Relaxed structures: TiPt

A uniaxial stress strained TiPt along [001]. Positive strain is tensile. The atoms and the rest of the lattice relaxed, so that the only stress is the imposed one.

TiPt (Pmma), relaxed in BLYP (VASP):
{"group": "Pmma", "cell": {"a": 4.714, "b": 2.814, "c": 4.961}, "sites": [["Pt", "2f", 0.25, 0.5, 0.3068], ["Ti", "2e", 0.25, 0, 0.7984]]}

TiPt (Pmma), relaxed in vdW-DF3-opt1 (Quantum ESPRESSO):
{"group": "Pmma", "cell": {"a": 4.587, "b": 2.749, "c": 4.831}, "sites": [["Pt", "2f", 0.25, 0.5, 0.3115], ["Ti", "2e", 0.25, 0, 0.8032]]}

TiPt (Pmma), relaxed in LAK (VASP):
{"group": "Pmma", "cell": {"a": 4.634, "b": 2.794, "c": 4.887}, "sites": [["Pt", "2f", 0.25, 0.5, 0.3115], ["Ti", "2e", 0.25, 0, 0.8021]]}

TiPt (Pmma), relaxed in HSE12s+SOC (our DFT code):
{"group": "Pmma", "cell": {"a": 4.584, "b": 2.737, "c": 4.839}, "sites": [["Pt", "2f", 0.25, 0.5, 0.3134], ["Ti", "2e", 0.25, 0, 0.7997]]}

TiPt (Pmma), +1.5% uniaxial strain along [001], relaxed in r2SCAN (our DFT code):
{"group": "Pmma", "cell": {"a": 4.572, "b": 2.757, "c": 4.926}, "sites": [["Pt", "2f", 0.25, 0.5, 0.3132], ["Ti", "2e", 0.25, 0, 0.8012]]}

TiPt (Pmma), +1.5% uniaxial strain along [001], relaxed in PBEsol (our DFT code):
{"group": "Pmma", "cell": {"a": 4.543, "b": 2.738, "c": 4.896}, "sites": [["Pt", "2f", 0.25, 0.5, 0.3142], ["Ti", "2e", 0.25, 0, 0.8039]]}

TiPt (Pmma), +1.5% uniaxial strain along [001], relaxed in LAK (VASP):
{"group": "Pmma", "cell": {"a": 4.605, "b": 2.789, "c": 4.961}, "sites": [["Pt", "2f", 0.25, 0.5, 0.3122], ["Ti", "2e", 0.25, 0, 0.8017]]}

TiPt (Pmma), +1.5% uniaxial strain along [001], relaxed in HSE06 (our DFT code):
{"group": "Pmma", "cell": {"a": 4.563, "b": 2.745, "c": 4.919}, "sites": [["Pt", "2f", 0.25, 0.5, 0.3142], ["Ti", "2e", 0.25, 0, 0.7993]]}

TiPt (Pmma), +3% uniaxial strain along [001], relaxed in r2SCAN (our DFT code):
{"group": "Pmma", "cell": {"a": 4.542, "b": 2.755, "c": 4.999}, "sites": [["Pt", "2f", 0.25, 0.5, 0.3142], ["Ti", "2e", 0.25, 0, 0.8009]]}

TiPt (Pmma), +3% uniaxial strain along [001], relaxed in PBEsol (our DFT code):
{"group": "Pmma", "cell": {"a": 4.512, "b": 2.735, "c": 4.968}, "sites": [["Pt", "2f", 0.25, 0.5, 0.3153], ["Ti", "2e", 0.25, 0, 0.8039]]}

TiPt (Pmma), +3% uniaxial strain along [001], relaxed in LAK (VASP):
{"group": "Pmma", "cell": {"a": 4.577, "b": 2.788, "c": 5.034}, "sites": [["Pt", "2f", 0.25, 0.5, 0.3128], ["Ti", "2e", 0.25, 0, 0.7998]]}

TiPt (Pmma), +3% uniaxial strain along [001], relaxed in HSE06 (our DFT code):
{"group": "Pmma", "cell": {"a": 4.535, "b": 2.743, "c": 4.991}, "sites": [["Pt", "2f", 0.25, 0.5, 0.3152], ["Ti", "2e", 0.25, 0, 0.7987]]}

TiPt (Pmma), +4.5% uniaxial strain along [001], relaxed in r2SCAN (our DFT code):
{"group": "Pmma", "cell": {"a": 4.51, "b": 2.755, "c": 5.072}, "sites": [["Pt", "2f", 0.25, 0.5, 0.3153], ["Ti", "2e", 0.25, 0, 0.8004]]}

TiPt (Pmma), +4.5% uniaxial strain along [001], relaxed in PBEsol (our DFT code):
{"group": "Pmma", "cell": {"a": 4.481, "b": 2.734, "c": 5.041}, "sites": [["Pt", "2f", 0.25, 0.5, 0.3164], ["Ti", "2e", 0.25, 0, 0.8036]]}

TiPt (Pmma), +4.5% uniaxial strain along [001], relaxed in BLYP (VASP):
{"group": "Pmma", "cell": {"a": 4.61, "b": 2.81, "c": 5.184}, "sites": [["Pt", "2f", 0.25, 0.5, 0.3099], ["Ti", "2e", 0.25, 0, 0.7987]]}

TiPt (Pmma), +4.5% uniaxial strain along [001], relaxed in vdW-DF3-opt1 (Quantum ESPRESSO):
{"group": "Pmma", "cell": {"a": 4.495, "b": 2.742, "c": 5.048}, "sites": [["Pt", "2f", 0.25, 0.5, 0.3147], ["Ti", "2e", 0.25, 0, 0.8033]]}

TiPt (Pmma), +4.5% uniaxial strain along [001], relaxed in LAK (VASP):
{"group": "Pmma", "cell": {"a": 4.548, "b": 2.788, "c": 5.107}, "sites": [["Pt", "2f", 0.25, 0.5, 0.3137], ["Ti", "2e", 0.25, 0, 0.7987]]}

TiPt (Pmma), +4.5% uniaxial strain along [001], relaxed in HSE06 (our DFT code):
{"group": "Pmma", "cell": {"a": 4.508, "b": 2.742, "c": 5.064}, "sites": [["Pt", "2f", 0.25, 0.5, 0.3164], ["Ti", "2e", 0.25, 0, 0.798]]}

TiPt (Pmma), +4.5% uniaxial strain along [001], relaxed in HSE12s+SOC (our DFT code):
{"group": "Pmma", "cell": {"a": 4.507, "b": 2.727, "c": 5.057}, "sites": [["Pt", "2f", 0.25, 0.5, 0.3166], ["Ti", "2e", 0.25, 0, 0.7979]]}

TiPt (Pmma), +4.5% uniaxial strain along [001], other dimensions held, relaxed in r2SCAN (our DFT code):
{"group": "Pmma", "cell": {"a": 4.602, "b": 2.761, "c": 5.072}, "sites": [["Pt", "2f", 0.25, 0.5, 0.3143], ["Ti", "2e", 0.25, 0, 0.7982]]}

TiPt (Pmma), +4.5% uniaxial strain along [001], other dimensions held, relaxed in PBEsol (our DFT code):
{"group": "Pmma", "cell": {"a": 4.571, "b": 2.742, "c": 5.041}, "sites": [["Pt", "2f", 0.25, 0.5, 0.3155], ["Ti", "2e", 0.25, 0, 0.8012]]}

TiPt (Pmma), +4.5% uniaxial strain along [001], other dimensions held, relaxed in LAK (VASP):
{"group": "Pmma", "cell": {"a": 4.633, "b": 2.794, "c": 5.107}, "sites": [["Pt", "2f", 0.25, 0.5, 0.3127], ["Ti", "2e", 0.25, 0, 0.7974]]}

TiPt (Pmma), +4.5% uniaxial strain along [001], other dimensions held, relaxed in HSE06 (our DFT code):
{"group": "Pmma", "cell": {"a": 4.589, "b": 2.749, "c": 5.064}, "sites": [["Pt", "2f", 0.25, 0.5, 0.3155], ["Ti", "2e", 0.25, 0, 0.7959]]}
